Relaxed structures from a DFT study of Ir on Si's site in Si3N4 (P63/m)

They can include metastable forms and reference structures, such as a clean host or a free molecule. Learned potentials proposed many of the starting structures, and made any amorphous part.

A periodic cell (IrN48Si35, charge -1), relaxed in r2SCAN:
84
Lattice="3.8028 -6.5866 5.8122 -7.6055 0 5.8122 -3.8028 -6.5866 -5.8122" pbc="T T T"
N -2.76 -8.786 -2.185
N -2.39 -4.54 -2.175
Si -4.041 -4.019 -2.198
N -6.327 -6.457 -2.119
N -1.029 -11.3 -0.863
N -1.52 -6.735 -0.762
Si -3.542 -9.323 -0.739
N -5.113 -8.557 -0.701
N -9.041 -6.772 -0.72
Si -6.253 -5.464 -0.715
Si -1.589 -5.01 -0.74
N -4.818 -4.488 -0.702
N -1.388 -1.976 -0.745
Ir -0.493 -10.145 0.747
N -2.589 -8.906 0.725
N -7.59 -8.764 0.727
N 0.134 -8.337 0.665
Si -5.989 -8.11 0.737
Si -8.985 -7.717 0.727
Si -1.373 -7.597 0.713
N -2.408 -4.575 0.733
Si -4.025 -3.945 0.724
N -3.819 -2.235 0.715
Si -2.231 -1.561 0.721
N -6.208 -6.396 0.751
Si -2.476 -12.134 2.2
Si -5.407 -11.658 2.182
N -3.809 -11.016 2.162
Si -3.549 -9.325 2.188
N -5.116 -8.546 2.174
N -9.028 -6.768 2.177
N -1.515 -6.757 2.204
Si -6.237 -5.438 2.191
Si 1.41 -5.403 2.194
Si -9.234 -5.016 2.156
Si -1.592 -5.03 2.192
N -7.6 -4.391 2.195
N -4.816 -4.437 2.185
N 0.008 -4.385 2.18
Si -7.369 -2.684 2.186
Si 0.22 -2.671 2.174
N -1.372 -1.977 2.185
N -1.008 -11.381 2.322
N -6.2 -11.157 3.622
N -0.037 -8.853 3.586
N -7.599 -8.78 3.649
N -2.747 -8.827 3.626
Si 1.559 -8.156 3.594
Si -5.991 -8.108 3.642
Si -1.382 -7.765 3.621
Si -8.984 -7.724 3.623
N -6.199 -6.379 3.647
N 1.274 -6.448 3.573
N -2.421 -4.582 3.643
Si -4.012 -3.9 3.622
N -6.563 -2.184 3.64
N -3.797 -2.2 3.627
Si -5.172 -1.14 3.645
Si -7.817 -10.531 3.672
Si -2.2 -1.549 3.657
Si -5.436 -11.61 5.114
N -3.804 -10.988 5.091
Si -3.561 -9.289 5.084
N -5.091 -8.494 5.067
N -1.441 -6.813 5.076
Si 1.331 -5.536 5.066
Si -6.189 -5.384 5.076
Si -1.609 -5.082 5.089
N -7.59 -4.376 5.096
N -4.808 -4.358 5.067
N -0.014 -4.428 5.088
Si -7.392 -2.656 5.083
N -6.205 -11.071 6.541
N -2.762 -8.79 6.54
Si -5.844 -7.96 6.522
Si -1.375 -7.754 6.538
N 1.273 -6.46 6.534
N -6.011 -6.254 6.532
N -2.439 -4.622 6.537
Si -4.014 -3.897 6.543
N -6.582 -2.166 6.538
N -5.116 -8.508 7.988
N -1.434 -6.8 7.99
N -4.81 -4.373 8

A periodic cell (IrN48Si35, charge -1, atomic moments summing to 1.6 μB), relaxed in r2SCAN:
84
Lattice="3.8028 -6.5866 5.8122 -7.6055 0 5.8122 -3.8028 -6.5866 -5.8122" pbc="T T T"
N -2.76 -8.771 -2.175
N -6.323 -6.451 -2.107
N -2.381 -4.54 -2.15
Si -4.017 -3.977 -2.122
N -1.093 -11.172 -0.99
Si -3.539 -9.319 -0.729
N -5.109 -8.548 -0.691
N -9.034 -6.776 -0.72
N -1.502 -6.74 -0.74
Si -6.243 -5.452 -0.7
Si -1.578 -5.014 -0.717
N -4.814 -4.463 -0.653
N -1.375 -1.964 -0.734
N -2.594 -8.922 0.739
N -7.584 -8.762 0.719
N 0.098 -8.423 0.683
Si -5.985 -8.103 0.744
Si -8.978 -7.714 0.735
Si -1.366 -7.625 0.728
N -3.802 -2.211 0.738
Si -2.212 -1.531 0.729
Ir -0.484 -10.291 0.784
N -6.204 -6.39 0.761
N -2.4 -4.571 0.75
Si -4.011 -3.925 0.757
Si -2.47 -12.106 2.227
Si -5.403 -11.657 2.181
N -3.811 -11.009 2.173
Si -3.55 -9.318 2.198
N -5.113 -8.538 2.182
N -9.019 -6.771 2.191
N -1.506 -6.759 2.209
Si -6.232 -5.433 2.198
Si 1.411 -5.405 2.188
Si -9.223 -5.027 2.183
Si -1.582 -5.032 2.203
N -7.598 -4.386 2.199
N -4.816 -4.426 2.201
N 0.013 -4.377 2.192
Si -7.372 -2.678 2.193
Si 0.226 -2.662 2.184
N -1.364 -1.963 2.195
N -1.037 -11.304 2.454
N -6.203 -11.161 3.617
Si -7.807 -10.503 3.597
N -7.588 -8.768 3.627
N -2.751 -8.812 3.639
N -0.023 -8.826 3.63
Si -5.987 -8.1 3.647
Si 1.569 -8.142 3.606
Si -1.379 -7.757 3.634
Si -8.977 -7.723 3.637
N 1.294 -6.44 3.576
N -2.418 -4.585 3.649
Si -4.007 -3.904 3.63
N -6.56 -2.18 3.644
N -3.791 -2.204 3.638
Si -5.165 -1.143 3.647
N -6.195 -6.374 3.652
Si -2.196 -1.545 3.667
Si 1.341 -5.497 5.048
Si -5.431 -11.622 5.105
N -3.805 -10.983 5.103
Si -3.566 -9.28 5.094
N -5.106 -8.505 5.08
N -1.436 -6.807 5.089
Si -6.194 -5.393 5.085
Si -1.604 -5.08 5.094
N -7.584 -4.371 5.107
N -4.806 -4.374 5.067
N -0.02 -4.421 5.094
Si -7.386 -2.652 5.091
N -2.76 -8.784 6.549
Si -5.898 -8 6.535
Si -1.374 -7.751 6.546
N 1.344 -6.415 6.537
N -6.071 -6.289 6.533
N -2.431 -4.616 6.537
Si -4.004 -3.893 6.519
N -6.576 -2.159 6.546
N -6.217 -11.145 6.553
N -4.809 -4.375 7.948
N -5.126 -8.521 7.994
N -1.422 -6.797 7.994

A periodic cell (IrN48Si35, charge +1), relaxed in r2SCAN:
84
Lattice="3.8028 -6.5866 5.8122 -7.6055 0 5.8122 -3.8028 -6.5866 -5.8122" pbc="T T T"
N -2.756 -8.783 -2.173
N -6.239 -6.411 -2.137
N -2.392 -4.565 -2.149
Si -3.99 -3.945 -2.095
N -1.037 -11.145 -0.903
Si -3.564 -9.303 -0.739
N -5.118 -8.538 -0.697
N -9.023 -6.781 -0.719
N -1.472 -6.753 -0.735
Si -6.234 -5.443 -0.699
Si -1.574 -5.017 -0.708
N -4.819 -4.436 -0.671
N -1.371 -1.967 -0.726
Ir -0.428 -10.314 0.735
N -2.612 -8.924 0.736
N -7.586 -8.771 0.738
N 0.03 -8.531 0.726
Si -5.992 -8.102 0.738
Si -8.976 -7.728 0.733
Si -1.441 -7.606 0.736
N -2.412 -4.586 0.747
N -3.797 -2.201 0.729
Si -2.204 -1.531 0.736
N -6.201 -6.386 0.75
Si -4.012 -3.913 0.761
Si -2.484 -12.082 2.214
Si -5.4 -11.666 2.169
N -3.812 -10.997 2.173
Si -3.569 -9.304 2.207
N -5.123 -8.536 2.178
N -9.023 -6.78 2.189
N -1.482 -6.759 2.211
Si -6.227 -5.431 2.192
Si 1.387 -5.412 2.182
Si -9.206 -5.049 2.203
Si -1.591 -5.022 2.205
N -7.606 -4.389 2.188
N -4.823 -4.412 2.201
N 0.008 -4.38 2.192
Si -7.37 -2.68 2.193
Si 0.226 -2.665 2.18
N -1.359 -1.963 2.193
N -1.026 -11.172 2.365
N -6.2 -11.177 3.613
Si -7.779 -10.509 3.565
N -2.759 -8.801 3.643
N -0.011 -8.807 3.604
Si -5.987 -8.095 3.635
Si 1.59 -8.128 3.628
Si -1.386 -7.75 3.644
Si -8.982 -7.733 3.633
N -6.203 -6.378 3.644
N 1.351 -6.412 3.603
Si -4.012 -3.899 3.639
N -6.567 -2.176 3.641
N -3.787 -2.191 3.65
Si -5.17 -1.149 3.644
N -7.59 -8.781 3.657
N -2.423 -4.585 3.65
Si -2.19 -1.535 3.656
Si -5.406 -11.644 5.078
N -3.806 -10.982 5.102
Si -3.57 -9.277 5.099
N -5.139 -8.532 5.084
N -1.414 -6.801 5.09
Si 1.315 -5.489 5.065
Si -6.209 -5.405 5.079
Si -1.611 -5.076 5.092
N -7.587 -4.374 5.103
N -4.814 -4.394 5.079
N -0.018 -4.41 5.095
Si -7.381 -2.657 5.092
N -6.23 -11.167 6.546
N -2.771 -8.771 6.548
Si -5.887 -8.026 6.54
Si -1.374 -7.748 6.547
N 1.385 -6.394 6.543
N -6.155 -6.338 6.534
N -2.432 -4.618 6.539
Si -4.008 -3.899 6.521
N -6.573 -2.167 6.545
N -5.147 -8.54 7.997
N -1.403 -6.796 7.995
N -4.815 -4.405 7.96

A periodic cell (IrN48Si35, charge +3), relaxed in r2SCAN:
84
Lattice="3.8028 -6.5866 5.8122 -7.6055 0 5.8122 -3.8028 -6.5866 -5.8122" pbc="T T T"
N -2.759 -8.801 -2.178
N -2.429 -4.595 -2.165
N -6.22 -6.408 -2.149
Si -3.999 -3.915 -2.074
N -1.067 -11.073 -0.878
Si -3.581 -9.299 -0.744
N -5.132 -8.543 -0.705
N -9.015 -6.802 -0.731
N -1.469 -6.768 -0.737
Si -6.223 -5.45 -0.697
Si -1.597 -5.035 -0.711
N -4.834 -4.42 -0.674
N -1.375 -1.97 -0.736
Ir -0.36 -10.394 0.743
N -2.647 -8.923 0.732
N -7.592 -8.779 0.736
N 0.013 -8.592 0.705
Si -5.995 -8.103 0.731
Si -8.987 -7.742 0.725
Si -1.468 -7.627 0.728
N -6.207 -6.391 0.742
N -2.425 -4.596 0.74
N -3.798 -2.201 0.714
Si -2.198 -1.539 0.727
Si -4.017 -3.916 0.762
Si -2.531 -12.099 2.205
N -3.841 -11 2.18
Si -3.588 -9.298 2.198
N -5.14 -8.542 2.174
N -9.025 -6.794 2.181
N -1.47 -6.772 2.196
Si -6.218 -5.439 2.182
Si 1.377 -5.414 2.17
Si -9.19 -5.077 2.221
Si -1.601 -5.033 2.194
N -7.609 -4.393 2.177
N -4.833 -4.407 2.195
N -0.002 -4.39 2.181
Si -7.376 -2.673 2.181
Si 0.22 -2.675 2.172
N -1.362 -1.968 2.186
N -1.087 -11.092 2.344
Si -7.789 -10.488 3.536
N -6.233 -11.206 3.613
N -2.761 -8.814 3.633
N -0.007 -8.794 3.587
Si -5.986 -8.088 3.627
Si 1.604 -8.121 3.622
Si -9.001 -7.738 3.632
Si -1.397 -7.744 3.633
N -6.21 -6.38 3.634
N 1.383 -6.399 3.606
N -2.433 -4.6 3.641
Si -4.02 -3.912 3.633
N -6.575 -2.182 3.628
N -3.789 -2.201 3.642
Si -2.19 -1.549 3.646
Si -5.175 -1.167 3.628
N -7.594 -8.777 3.652
Si -5.392 -11.679 5.046
N -3.81 -10.99 5.096
Si -3.575 -9.272 5.092
N -5.153 -8.55 5.075
N -1.407 -6.805 5.081
Si 1.282 -5.499 5.065
Si -6.226 -5.41 5.067
Si -1.629 -5.085 5.083
N -7.611 -4.381 5.075
N -4.834 -4.395 5.072
N -0.032 -4.412 5.092
Si -7.388 -2.661 5.082
N -6.216 -11.209 6.536
N -2.777 -8.774 6.538
Si -5.889 -8.028 6.529
Si -1.38 -7.754 6.534
N 1.405 -6.391 6.539
N -6.18 -6.349 6.525
N -2.452 -4.632 6.53
Si -4.022 -3.912 6.508
N -6.577 -2.181 6.535
N -5.162 -8.556 7.983
N -1.39 -6.806 7.986
Si -1.627 -5.097 7.967
N -4.83 -4.401 7.954

A periodic cell (IrN48Si35, charge -3), relaxed in r2SCAN:
84
Lattice="3.8028 -6.5866 5.8122 -7.6055 0 5.8122 -3.8028 -6.5866 -5.8122" pbc="T T T"
N -2.784 -8.721 -2.176
N -6.16 -6.405 -2.207
N -2.38 -4.628 -2.05
N -1.128 -10.938 -0.856
N -8.862 -6.888 -0.82
Si -6.134 -5.42 -0.764
N -4.741 -4.43 -0.756
Si -3.573 -9.264 -0.721
N -5.176 -8.573 -0.742
N -1.364 -6.798 -0.691
Si -1.553 -5.082 -0.666
N -1.339 -1.935 -0.725
N -7.569 -8.775 0.72
N -2.828 -8.699 0.71
Si -8.934 -7.7 0.729
N -6.17 -6.384 0.706
Si -3.981 -3.93 0.687
N -3.778 -2.203 0.725
Si -2.194 -1.492 0.721
Si -5.954 -8.123 0.751
Si -1.403 -7.742 0.763
N -2.387 -4.603 0.773
N -0.018 -8.666 0.882
Ir 0.06 -10.674 1.149
N -3.964 -11.057 2.125
N -4.821 -4.423 2.148
Si -2.526 -11.989 2.183
Si -3.392 -9.416 2.208
N -5.12 -8.603 2.187
N -8.964 -6.8 2.222
N -1.44 -6.763 2.211
Si -6.255 -5.429 2.158
Si 1.411 -5.415 2.176
Si -1.565 -5.057 2.208
Si -9.311 -5.039 2.189
N -7.634 -4.384 2.183
N 0.025 -4.369 2.191
Si -7.404 -2.689 2.182
Si 0.246 -2.649 2.179
N -1.35 -1.972 2.162
N -1.656 -10.547 2.422
Si -0.167 -10.463 3.447
N -6.266 -11.283 3.585
N -7.571 -8.788 3.629
Si -5.973 -8.134 3.616
Si 1.587 -8.085 3.637
N -6.167 -6.386 3.622
N 1.382 -6.375 3.612
N -2.42 -4.624 3.642
Si -4.002 -3.941 3.594
N -6.567 -2.211 3.629
N -3.765 -2.243 3.562
Si -2.189 -1.534 3.619
Si -5.149 -1.232 3.582
Si -7.832 -10.507 3.661
N 0.01 -8.736 3.709
N -2.856 -8.619 3.693
Si -8.944 -7.746 3.659
Si -1.379 -7.73 3.653
Si -5.275 -11.765 4.917
N -3.731 -10.98 4.981
N -4.826 -4.382 5.046
Si -3.606 -9.252 5.086
N -5.205 -8.591 5.119
N -1.395 -6.785 5.109
Si -6.202 -5.434 5.073
Si 1.405 -5.389 5.063
Si -1.594 -5.073 5.09
N -7.571 -4.385 5.127
N -0.027 -4.387 5.089
Si -7.374 -2.668 5.091
N -6.003 -11.608 6.367
N -2.779 -8.792 6.539
Si -1.372 -7.779 6.517
N -6.143 -6.357 6.527
N 1.418 -6.359 6.539
N -2.502 -4.674 6.493
Si -4.029 -3.887 6.51
N -6.552 -2.142 6.532
Si -6.044 -8.107 6.572
Si -1.702 -5.13 7.938
N -5.139 -8.501 8.012
N -1.442 -6.85 7.964
N -4.817 -4.377 7.951

A periodic cell (IrN48Si35, charge -3, atomic moments summing to 1.6 μB), relaxed in r2SCAN:
84
Lattice="3.8028 -6.5866 5.8122 -7.6055 0 5.8122 -3.8028 -6.5866 -5.8122" pbc="T T T"
N -2.788 -8.721 -2.182
N -6.202 -6.427 -2.201
N -2.306 -4.569 -2.095
N -1.159 -10.97 -0.9
N -8.96 -6.82 -0.769
Si -6.125 -5.42 -0.778
Si -3.563 -9.277 -0.722
N -5.168 -8.579 -0.738
N -1.387 -6.79 -0.713
Si -1.528 -5.071 -0.688
N -4.692 -4.481 -0.745
N -1.344 -1.948 -0.729
N -7.579 -8.765 0.703
N -2.8 -8.729 0.715
Si -5.962 -8.116 0.741
Si -1.357 -7.761 0.737
Si -8.952 -7.705 0.728
N -6.16 -6.383 0.701
Si -3.957 -3.948 0.691
N -3.784 -2.22 0.727
Si -2.203 -1.51 0.715
N 0.024 -8.683 0.775
N -2.357 -4.599 0.757
Ir -0.211 -10.787 1.184
N -3.988 -11.051 2.098
N -4.775 -4.436 2.149
Si -2.566 -12.012 2.183
Si -3.442 -9.405 2.201
N -5.128 -8.6 2.174
N -8.986 -6.784 2.197
N -1.418 -6.778 2.193
Si -6.191 -5.443 2.162
Si 1.423 -5.425 2.175
Si -1.552 -5.07 2.198
Si -9.201 -5.032 2.194
N -7.544 -4.4 2.224
N 0.034 -4.38 2.193
Si -7.381 -2.697 2.184
Si 0.238 -2.66 2.18
N -1.36 -1.982 2.164
N -1.697 -10.62 2.558
Si -0.158 -10.497 3.467
N -6.268 -11.25 3.618
N -7.579 -8.776 3.608
Si -5.972 -8.137 3.614
Si 1.584 -8.113 3.62
Si -8.956 -7.738 3.645
Si -1.373 -7.739 3.641
N -6.145 -6.394 3.623
N 1.374 -6.404 3.597
N -2.415 -4.621 3.633
Si -3.993 -3.925 3.597
N -6.567 -2.19 3.638
N -3.784 -2.219 3.592
Si -2.194 -1.542 3.624
Si -5.166 -1.186 3.616
Si -7.845 -10.497 3.653
N 0.005 -8.76 3.697
N -2.85 -8.626 3.671
Si -5.314 -11.673 5.015
N -3.715 -10.98 4.98
Si 1.378 -5.413 5.049
N -4.819 -4.377 5.038
Si -3.59 -9.256 5.078
N -5.177 -8.58 5.096
N -1.404 -6.793 5.102
Si -6.181 -5.44 5.075
Si -1.605 -5.078 5.092
N -7.544 -4.388 5.133
N -0.039 -4.396 5.082
Si -7.373 -2.671 5.093
N -5.951 -11.232 6.468
N -2.771 -8.791 6.537
Si -6.024 -8.115 6.549
Si -1.368 -7.776 6.523
N -6.105 -6.36 6.526
N 1.353 -6.389 6.526
N -2.514 -4.672 6.498
Si -4.036 -3.883 6.504
N -6.559 -2.149 6.538
N -4.814 -4.373 7.945
N -5.141 -8.551 7.998
N -1.452 -6.839 7.975
Si -1.722 -5.119 7.96

A periodic cell (IrN48Si35, charge -2, atomic moments summing to 0.8 μB), relaxed in r2SCAN:
84
Lattice="3.8028 -6.5866 5.8122 -7.6055 0 5.8122 -3.8028 -6.5866 -5.8122" pbc="T T T"
N -2.777 -8.761 -2.182
N -2.368 -4.518 -2.168
Si -4.025 -4.014 -2.206
N -6.392 -6.48 -2.1
N -1.106 -11.099 -0.935
N -1.565 -6.73 -0.759
Si -3.539 -9.325 -0.728
N -5.119 -8.561 -0.696
N -9.057 -6.764 -0.722
Si -6.25 -5.453 -0.722
Si -1.588 -5.014 -0.735
N -4.806 -4.476 -0.69
N -1.384 -1.974 -0.748
N 0.13 -8.356 0.464
N -2.617 -8.907 0.745
N -7.595 -8.754 0.703
Si -5.993 -8.102 0.74
Si -8.99 -7.703 0.729
Si -1.344 -7.645 0.691
N -2.398 -4.567 0.742
Si -4.016 -3.942 0.729
N -3.818 -2.227 0.72
Si -2.227 -1.549 0.715
N -6.207 -6.386 0.752
Ir -0.529 -10.199 0.936
Si -2.479 -12.142 2.209
Si -5.411 -11.649 2.189
N -3.812 -11.016 2.169
Si -3.557 -9.32 2.188
N -5.128 -8.545 2.178
N -9.023 -6.762 2.183
N -1.493 -6.768 2.183
Si -6.234 -5.432 2.193
Si 1.436 -5.395 2.201
Si -9.233 -5.013 2.158
Si -1.576 -5.044 2.19
N -7.595 -4.386 2.204
N -4.808 -4.443 2.184
N 0.02 -4.383 2.188
Si -7.384 -2.676 2.182
Si 0.214 -2.664 2.182
N -1.382 -1.976 2.189
N -1 -11.494 2.444
N -6.215 -11.152 3.626
Si -7.824 -10.477 3.641
N -2.749 -8.816 3.624
N -0.031 -8.837 3.61
N -7.6 -8.748 3.601
Si -5.999 -8.1 3.649
Si 1.558 -8.144 3.587
Si -1.378 -7.763 3.609
Si -8.991 -7.714 3.628
N 1.304 -6.437 3.586
N -2.416 -4.592 3.639
Si -4.007 -3.913 3.615
N -6.574 -2.167 3.637
N -3.808 -2.215 3.619
Si -5.171 -1.135 3.647
N -6.188 -6.367 3.651
Si -2.214 -1.555 3.666
Si -5.466 -11.599 5.137
N -3.816 -10.99 5.095
Si -3.561 -9.292 5.081
N -5.083 -8.505 5.058
N -1.448 -6.815 5.073
Si 1.373 -5.476 5.067
Si -6.186 -5.392 5.092
Si -1.604 -5.084 5.09
N -7.583 -4.376 5.106
N -4.804 -4.363 5.058
N -0.024 -4.427 5.095
Si -7.394 -2.654 5.084
N -2.762 -8.787 6.54
Si -5.9 -7.985 6.494
Si -1.378 -7.752 6.535
N 1.31 -6.447 6.52
N -6.002 -6.259 6.545
N -2.437 -4.618 6.534
Si -4.007 -3.887 6.524
N -6.59 -2.152 6.542
N -6.243 -11.112 6.57
N -5.137 -8.521 7.97
N -1.434 -6.796 7.987
N -4.796 -4.349 7.966

A periodic cell (IrN48Si35, charge -2, atomic moments summing to 2.4 μB), relaxed in r2SCAN:
84
Lattice="3.8028 -6.5866 5.8122 -7.6055 0 5.8122 -3.8028 -6.5866 -5.8122" pbc="T T T"
N -2.795 -8.749 -2.173
N -2.354 -4.545 -2.168
N -6.336 -6.448 -2.132
Si -3.992 -3.983 -2.137
N -1.083 -11.212 -1.018
Si -3.598 -9.266 -0.724
N -5.192 -8.572 -0.726
N -9.007 -6.802 -0.742
N -1.48 -6.741 -0.749
Si -6.213 -5.451 -0.726
Si -1.567 -5.025 -0.729
N -4.779 -4.479 -0.657
N -1.382 -1.958 -0.742
N -7.606 -8.772 0.709
N -2.839 -8.678 0.722
N 0.045 -8.419 0.728
Si -6.015 -8.107 0.733
Si -8.985 -7.715 0.728
Si -1.423 -7.648 0.729
N -6.197 -6.39 0.744
N -2.383 -4.567 0.741
Si -3.993 -3.931 0.749
N -3.807 -2.213 0.728
Si -2.222 -1.52 0.716
Ir -0.465 -10.358 0.75
N -3.81 -10.975 2.146
Si -2.464 -12.07 2.207
Si -5.391 -11.648 2.173
Si -3.597 -9.264 2.174
N -5.19 -8.563 2.191
N -8.99 -6.799 2.2
N -1.501 -6.749 2.213
Si -6.211 -5.441 2.19
Si 1.412 -5.408 2.183
Si -9.173 -5.055 2.167
Si -1.574 -5.036 2.196
N -7.558 -4.388 2.217
N -4.792 -4.446 2.189
N 0.019 -4.371 2.187
Si -7.383 -2.679 2.182
Si 0.213 -2.655 2.183
N -1.381 -1.964 2.178
N -1.037 -11.301 2.476
N -6.182 -11.176 3.618
Si -7.792 -10.527 3.602
N -7.609 -8.79 3.644
N -2.783 -8.773 3.622
N -0.03 -8.83 3.645
Si 1.555 -8.138 3.598
Si -1.383 -7.753 3.622
Si -8.986 -7.739 3.647
N -6.188 -6.382 3.648
N 1.271 -6.439 3.57
N -2.412 -4.582 3.643
Si -4.002 -3.912 3.62
N -6.577 -2.169 3.633
N -3.814 -2.214 3.599
Si -2.231 -1.54 3.639
Si -5.174 -1.15 3.627
Si -6.021 -8.114 3.655
Si 1.334 -5.477 5.043
Si -5.372 -11.647 5.099
N -3.76 -10.977 5.058
Si -3.58 -9.272 5.079
N -5.138 -8.526 5.086
N -1.432 -6.799 5.081
Si -6.194 -5.4 5.081
Si -1.597 -5.069 5.089
N -7.576 -4.367 5.107
N -4.806 -4.378 5.056
N -0.023 -4.391 5.092
Si -7.395 -2.647 5.084
N -6.085 -11.226 6.539
N -2.77 -8.776 6.537
Si -5.957 -8.021 6.536
Si -1.377 -7.748 6.533
N 1.323 -6.407 6.528
N -6.064 -6.294 6.527
N -2.433 -4.619 6.53
Si -4.006 -3.9 6.512
N -6.592 -2.148 6.541
N -4.801 -4.384 7.941
N -5.142 -8.53 7.987
N -1.422 -6.792 7.98

A periodic cell (IrN48Si35, atomic moments summing to 0.8 μB), relaxed in r2SCAN:
84
Lattice="3.8028 -6.5866 5.8122 -7.6055 0 5.8122 -3.8028 -6.5866 -5.8122" pbc="T T T"
N -2.761 -8.78 -2.183
N -2.396 -4.553 -2.166
N -6.288 -6.435 -2.13
Si -4.021 -3.984 -2.142
N -1.047 -11.217 -0.895
N -1.493 -6.741 -0.751
Si -3.555 -9.311 -0.742
N -5.118 -8.546 -0.701
N -9.035 -6.775 -0.722
Si -6.252 -5.455 -0.709
Si -1.584 -5.01 -0.728
N -4.826 -4.464 -0.688
N -1.385 -1.97 -0.74
Ir -0.46 -10.234 0.735
N -2.591 -8.918 0.726
N -7.591 -8.767 0.729
N 0.084 -8.43 0.703
Si -5.993 -8.105 0.735
Si -8.984 -7.722 0.726
Si -1.403 -7.596 0.722
N -6.21 -6.391 0.748
N -2.415 -4.579 0.736
Si -4.023 -3.928 0.738
N -3.813 -2.217 0.718
Si -2.222 -1.544 0.723
Si -2.486 -12.109 2.205
Si -5.407 -11.661 2.171
N -3.814 -11.005 2.162
Si -3.56 -9.314 2.192
N -5.122 -8.54 2.173
N -9.028 -6.772 2.177
N -1.502 -6.754 2.205
Si -6.237 -5.433 2.188
Si 1.391 -5.407 2.181
Si -9.222 -5.029 2.175
Si -1.595 -5.023 2.195
N -7.605 -4.386 2.188
N -4.824 -4.422 2.189
N 0.003 -4.379 2.183
Si -7.373 -2.678 2.187
Si 0.218 -2.664 2.174
N -1.371 -1.968 2.185
N -1.033 -11.268 2.348
N -6.205 -11.166 3.612
Si -7.803 -10.522 3.606
N -2.756 -8.811 3.63
N -0.03 -8.832 3.586
Si -5.993 -8.101 3.635
Si 1.568 -8.142 3.606
Si -1.387 -7.755 3.63
Si -8.986 -7.724 3.624
N -6.207 -6.378 3.641
N 1.304 -6.431 3.581
N -2.426 -4.58 3.643
Si -4.016 -3.897 3.626
N -6.567 -2.177 3.638
N -3.796 -2.194 3.636
Si -5.174 -1.141 3.64
N -7.6 -8.782 3.655
Si -2.199 -1.542 3.654
Si -5.424 -11.625 5.091
N -3.809 -10.981 5.091
Si -3.569 -9.279 5.087
N -5.119 -8.509 5.072
N -1.43 -6.805 5.08
Si 1.318 -5.513 5.058
Si -6.204 -5.391 5.072
Si -1.613 -5.077 5.087
N -7.592 -4.371 5.094
N -4.815 -4.374 5.068
N -0.019 -4.417 5.088
Si -7.392 -2.653 5.083
N -6.211 -11.113 6.539
N -2.77 -8.779 6.54
Si -5.871 -7.989 6.529
Si -1.379 -7.75 6.539
N 1.329 -6.426 6.534
N -6.09 -6.292 6.525
N -2.44 -4.619 6.534
Si -4.015 -3.897 6.527
N -6.582 -2.164 6.538
N -5.133 -8.519 7.989
N -1.421 -6.796 7.988
N -4.82 -4.389 7.972

A periodic cell (IrN48Si35, charge +2, atomic moments summing to 0.8 μB), relaxed in r2SCAN:
84
Lattice="3.8028 -6.5866 5.8122 -7.6055 0 5.8122 -3.8028 -6.5866 -5.8122" pbc="T T T"
N -2.752 -8.793 -2.171
N -2.414 -4.584 -2.155
N -6.212 -6.405 -2.142
Si -3.988 -3.912 -2.07
N -1.059 -11.087 -0.886
Si -3.572 -9.296 -0.737
N -5.121 -8.537 -0.697
N -9.015 -6.789 -0.72
N -1.466 -6.76 -0.731
Si -6.226 -5.442 -0.694
Si -1.581 -5.024 -0.704
N -4.825 -4.419 -0.669
N -1.368 -1.968 -0.727
Ir -0.386 -10.37 0.739
N -2.626 -8.922 0.738
N -7.585 -8.772 0.744
N 0.024 -8.573 0.723
Si -5.993 -8.1 0.739
Si -8.975 -7.735 0.733
Si -1.451 -7.615 0.736
N -6.198 -6.385 0.749
N -2.418 -4.589 0.747
N -3.792 -2.196 0.726
Si -2.195 -1.538 0.736
Si -4.013 -3.907 0.768
Si -2.514 -12.092 2.214
Si -5.412 -11.672 2.166
N -3.823 -10.995 2.182
Si -3.577 -9.298 2.208
N -5.128 -8.536 2.181
N -9.023 -6.785 2.19
N -1.469 -6.763 2.207
Si -6.221 -5.431 2.19
Si 1.383 -5.41 2.178
Si -9.187 -5.063 2.219
Si -1.593 -5.024 2.203
N -7.605 -4.388 2.186
N -4.826 -4.405 2.202
N 0.006 -4.383 2.193
Si -7.367 -2.677 2.191
Si 0.228 -2.669 2.179
N -1.355 -1.964 2.194
N -1.061 -11.102 2.354
Si -7.779 -10.483 3.542
N -6.221 -11.194 3.62
N -2.754 -8.804 3.642
N -0.002 -8.79 3.596
Si -5.981 -8.085 3.635
Si 1.605 -8.121 3.629
Si -8.988 -7.733 3.635
Si -1.388 -7.741 3.645
N -6.204 -6.375 3.643
N 1.38 -6.402 3.609
N -2.426 -4.59 3.648
Si -4.014 -3.9 3.641
N -6.569 -2.175 3.638
Si -5.168 -1.157 3.641
N -7.587 -8.772 3.665
N -3.783 -2.192 3.651
Si -2.187 -1.541 3.656
Si -5.387 -11.661 5.062
N -3.803 -10.983 5.098
Si -3.567 -9.274 5.099
N -5.142 -8.542 5.083
N -1.402 -6.797 5.091
Si 1.29 -5.498 5.068
Si -6.216 -5.405 5.076
Si -1.618 -5.075 5.092
N -7.597 -4.377 5.094
N -4.822 -4.393 5.08
N -0.02 -4.407 5.098
Si -7.379 -2.66 5.09
N -6.217 -11.191 6.545
N -2.77 -8.768 6.547
Si -5.881 -8.026 6.538
Si -1.372 -7.748 6.546
N 1.412 -6.389 6.545
N -6.168 -6.345 6.534
N -2.439 -4.621 6.539
Si -4.012 -3.898 6.515
N -6.571 -2.171 6.544
N -5.151 -8.548 7.993
N -1.39 -6.797 7.995
N -4.822 -4.399 7.959
